Relaxed structures: Ge6SSe3Te2

Biaxial strain was applied to Ge6SSe3Te2 in the (0001) plane. Positive strain is tensile. The atoms and the rest of the lattice relaxed, so that the only stress is the imposed one.

Ge6SSe3Te2 (P3m1), +1% biaxial strain in the (0001) plane, relaxed in HSE06 (VASP) (doubtful: the result may have an error that comes from the set-up or the analysis):
{"group": "P3m1", "cell": {"a": 4.028, "c": 20.748}, "sites": [["Ge", "1a", 0, 0, 0.4874], ["Ge", "1a", 0, 0, 0.9818], ["Ge", "1b", "1/3", "2/3", 0.1625], ["Ge", "1b", "1/3", "2/3", 0.6686], ["Ge", "1c", "2/3", "1/3", 0.3255], ["Ge", "1c", "2/3", "1/3", 0.8198], ["S", "1a", 0, 0, 0.7645], ["Se", "1a", 0, 0, 0.2626], ["Se", "1b", "1/3", "2/3", 0.4251], ["Se", "1b", "1/3", "2/3", 0.9196], ["Te", "1c", "2/3", "1/3", 0.0883], ["Te", "1c", "2/3", "1/3", 0.5942]]}

Ge6SSe3Te2 (P3m1), +1% biaxial strain in the (0001) plane, relaxed in PBEsol (GPAW) (doubtful: the result may have an error that comes from the set-up or the analysis):
{"group": "P3m1", "cell": {"a": 4.016, "c": 19.659}, "sites": [["Ge", "1a", 0, 0, 0.4908], ["Ge", "1a", 0, 0, 0.9838], ["Ge", "1b", "1/3", "2/3", 0.1669], ["Ge", "1b", "1/3", "2/3", 0.6743], ["Ge", "1c", "2/3", "1/3", 0.329], ["Ge", "1c", "2/3", "1/3", 0.8221], ["S", "1a", 0, 0, 0.7604], ["Se", "1a", 0, 0, 0.2592], ["Se", "1b", "1/3", "2/3", 0.4213], ["Se", "1b", "1/3", "2/3", 0.9145], ["Te", "1c", "2/3", "1/3", 0.0853], ["Te", "1c", "2/3", "1/3", 0.5925]]}

Ge6SSe3Te2 (P3m1), +1% biaxial strain in the (0001) plane, relaxed in r2SCAN (VASP) (doubtful: the result may have an error that comes from the set-up or the analysis):
{"group": "P3m1", "cell": {"a": 4.029, "c": 21.059}, "sites": [["Ge", "1a", 0, 0, 0.4868], ["Ge", "1a", 0, 0, 0.9811], ["Ge", "1b", "1/3", "2/3", 0.1614], ["Ge", "1b", "1/3", "2/3", 0.6674], ["Ge", "1c", "2/3", "1/3", 0.3248], ["Ge", "1c", "2/3", "1/3", 0.8194], ["S", "1a", 0, 0, 0.7658], ["Se", "1a", 0, 0, 0.2636], ["Se", "1b", "1/3", "2/3", 0.4259], ["Se", "1b", "1/3", "2/3", 0.9204], ["Te", "1c", "2/3", "1/3", 0.0888], ["Te", "1c", "2/3", "1/3", 0.5947]]}

Ge6SSe3Te2 (P3m1), +2% biaxial strain in the (0001) plane, relaxed in HSE06 (VASP) (doubtful: the result may have an error that comes from the set-up or the analysis):
{"group": "P3m1", "cell": {"a": 4.068, "c": 20.527}, "sites": [["Ge", "1a", 0, 0, 0.4875], ["Ge", "1a", 0, 0, 0.9817], ["Ge", "1b", "1/3", "2/3", 0.1629], ["Ge", "1b", "1/3", "2/3", 0.669], ["Ge", "1c", "2/3", "1/3", 0.3255], ["Ge", "1c", "2/3", "1/3", 0.8196], ["S", "1a", 0, 0, 0.7642], ["Se", "1a", 0, 0, 0.2625], ["Se", "1b", "1/3", "2/3", 0.425], ["Se", "1b", "1/3", "2/3", 0.9194], ["Te", "1c", "2/3", "1/3", 0.0884], ["Te", "1c", "2/3", "1/3", 0.5943]]}

Ge6SSe3Te2 (P3m1), +2% biaxial strain in the (0001) plane, relaxed in PBEsol (GPAW) (doubtful: the result may have an error that comes from the set-up or the analysis):
{"group": "P3m1", "cell": {"a": 4.056, "c": 19.462}, "sites": [["Ge", "1a", 0, 0, 0.4909], ["Ge", "1a", 0, 0, 0.9839], ["Ge", "1b", "1/3", "2/3", 0.1671], ["Ge", "1b", "1/3", "2/3", 0.6747], ["Ge", "1c", "2/3", "1/3", 0.3291], ["Ge", "1c", "2/3", "1/3", 0.8221], ["S", "1a", 0, 0, 0.7602], ["Se", "1a", 0, 0, 0.259], ["Se", "1b", "1/3", "2/3", 0.4211], ["Se", "1b", "1/3", "2/3", 0.9143], ["Te", "1c", "2/3", "1/3", 0.0851], ["Te", "1c", "2/3", "1/3", 0.5925]]}

Ge6SSe3Te2 (P3m1), +2% biaxial strain in the (0001) plane, relaxed in r2SCAN (VASP) (doubtful: the result may have an error that comes from the set-up or the analysis):
{"group": "P3m1", "cell": {"a": 4.069, "c": 20.784}, "sites": [["Ge", "1a", 0, 0, 0.4869], ["Ge", "1a", 0, 0, 0.9812], ["Ge", "1b", "1/3", "2/3", 0.1617], ["Ge", "1b", "1/3", "2/3", 0.6679], ["Ge", "1c", "2/3", "1/3", 0.3249], ["Ge", "1c", "2/3", "1/3", 0.8192], ["S", "1a", 0, 0, 0.7654], ["Se", "1a", 0, 0, 0.2634], ["Se", "1b", "1/3", "2/3", 0.4258], ["Se", "1b", "1/3", "2/3", 0.9202], ["Te", "1c", "2/3", "1/3", 0.0887], ["Te", "1c", "2/3", "1/3", 0.5947]]}

Ge6SSe3Te2 (P3m1), +3% biaxial strain in the (0001) plane, relaxed in HSE06 (VASP) (doubtful: the result may have an error that comes from the set-up or the analysis):
{"group": "P3m1", "cell": {"a": 4.107, "c": 20.3}, "sites": [["Ge", "1a", 0, 0, 0.4875], ["Ge", "1a", 0, 0, 0.9817], ["Ge", "1b", "1/3", "2/3", 0.1631], ["Ge", "1b", "1/3", "2/3", 0.6694], ["Ge", "1c", "2/3", "1/3", 0.3255], ["Ge", "1c", "2/3", "1/3", 0.8195], ["S", "1a", 0, 0, 0.7641], ["Se", "1a", 0, 0, 0.2623], ["Se", "1b", "1/3", "2/3", 0.4249], ["Se", "1b", "1/3", "2/3", 0.9193], ["Te", "1c", "2/3", "1/3", 0.0883], ["Te", "1c", "2/3", "1/3", 0.5944]]}

Ge6SSe3Te2 (P3m1), +3% biaxial strain in the (0001) plane, relaxed in PBEsol (GPAW) (doubtful: the result may have an error that comes from the set-up or the analysis):
{"group": "P3m1", "cell": {"a": 4.096, "c": 19.266}, "sites": [["Ge", "1a", 0, 0, 0.491], ["Ge", "1a", 0, 0, 0.9839], ["Ge", "1b", "1/3", "2/3", 0.1675], ["Ge", "1b", "1/3", "2/3", 0.6751], ["Ge", "1c", "2/3", "1/3", 0.3292], ["Ge", "1c", "2/3", "1/3", 0.8221], ["S", "1a", 0, 0, 0.76], ["Se", "1a", 0, 0, 0.2589], ["Se", "1b", "1/3", "2/3", 0.4209], ["Se", "1b", "1/3", "2/3", 0.914], ["Te", "1c", "2/3", "1/3", 0.085], ["Te", "1c", "2/3", "1/3", 0.5924]]}

Ge6SSe3Te2 (P3m1), +3% biaxial strain in the (0001) plane, relaxed in r2SCAN (VASP) (doubtful: the result may have an error that comes from the set-up or the analysis):
{"group": "P3m1", "cell": {"a": 4.109, "c": 20.549}, "sites": [["Ge", "1a", 0, 0, 0.487], ["Ge", "1a", 0, 0, 0.9811], ["Ge", "1b", "1/3", "2/3", 0.1621], ["Ge", "1b", "1/3", "2/3", 0.6683], ["Ge", "1c", "2/3", "1/3", 0.3249], ["Ge", "1c", "2/3", "1/3", 0.819], ["S", "1a", 0, 0, 0.7652], ["Se", "1a", 0, 0, 0.2633], ["Se", "1b", "1/3", "2/3", 0.4257], ["Se", "1b", "1/3", "2/3", 0.92], ["Te", "1c", "2/3", "1/3", 0.0887], ["Te", "1c", "2/3", "1/3", 0.5947]]}

Ge6SSe3Te2 (P3m1), +3% biaxial strain in the (0001) plane, other dimensions held, relaxed in HSE06 (VASP) (doubtful: the result may have an error that comes from the set-up or the analysis):
{"group": "P3m1", "cell": {"a": 4.107, "c": 21.023}, "sites": [["Ge", "1a", 0, 0, 0.4864], ["Ge", "1a", 0, 0, 0.9809], ["Ge", "1b", "1/3", "2/3", 0.1614], ["Ge", "1b", "1/3", "2/3", 0.6672], ["Ge", "1c", "2/3", "1/3", 0.3243], ["Ge", "1c", "2/3", "1/3", 0.8186], ["S", "1a", 0, 0, 0.7656], ["Se", "1a", 0, 0, 0.2637], ["Se", "1b", "1/3", "2/3", 0.4264], ["Se", "1b", "1/3", "2/3", 0.9211], ["Te", "1c", "2/3", "1/3", 0.0895], ["Te", "1c", "2/3", "1/3", 0.595]]}

Ge6SSe3Te2 (P3m1), +3% biaxial strain in the (0001) plane, other dimensions held, relaxed in PBEsol (GPAW) (doubtful: the result may have an error that comes from the set-up or the analysis):
{"group": "P3m1", "cell": {"a": 4.096, "c": 19.857}, "sites": [["Ge", "1a", 0, 0, 0.4894], ["Ge", "1a", 0, 0, 0.9829], ["Ge", "1b", "1/3", "2/3", 0.1655], ["Ge", "1b", "1/3", "2/3", 0.6726], ["Ge", "1c", "2/3", "1/3", 0.3275], ["Ge", "1c", "2/3", "1/3", 0.8209], ["S", "1a", 0, 0, 0.7618], ["Se", "1a", 0, 0, 0.2604], ["Se", "1b", "1/3", "2/3", 0.4227], ["Se", "1b", "1/3", "2/3", 0.9163], ["Te", "1c", "2/3", "1/3", 0.0865], ["Te", "1c", "2/3", "1/3", 0.5934]]}

Ge6SSe3Te2 (P3m1), +3% biaxial strain in the (0001) plane, other dimensions held, relaxed in r2SCAN (VASP) (doubtful: the result may have an error that comes from the set-up or the analysis):
{"group": "P3m1", "cell": {"a": 4.109, "c": 21.371}, "sites": [["Ge", "1a", 0, 0, 0.4856], ["Ge", "1a", 0, 0, 0.9801], ["Ge", "1b", "1/3", "2/3", 0.1602], ["Ge", "1b", "1/3", "2/3", 0.6661], ["Ge", "1c", "2/3", "1/3", 0.3235], ["Ge", "1c", "2/3", "1/3", 0.8182], ["S", "1a", 0, 0, 0.7669], ["Se", "1a", 0, 0, 0.2647], ["Se", "1b", "1/3", "2/3", 0.4272], ["Se", "1b", "1/3", "2/3", 0.9219], ["Te", "1c", "2/3", "1/3", 0.0899], ["Te", "1c", "2/3", "1/3", 0.5957]]}
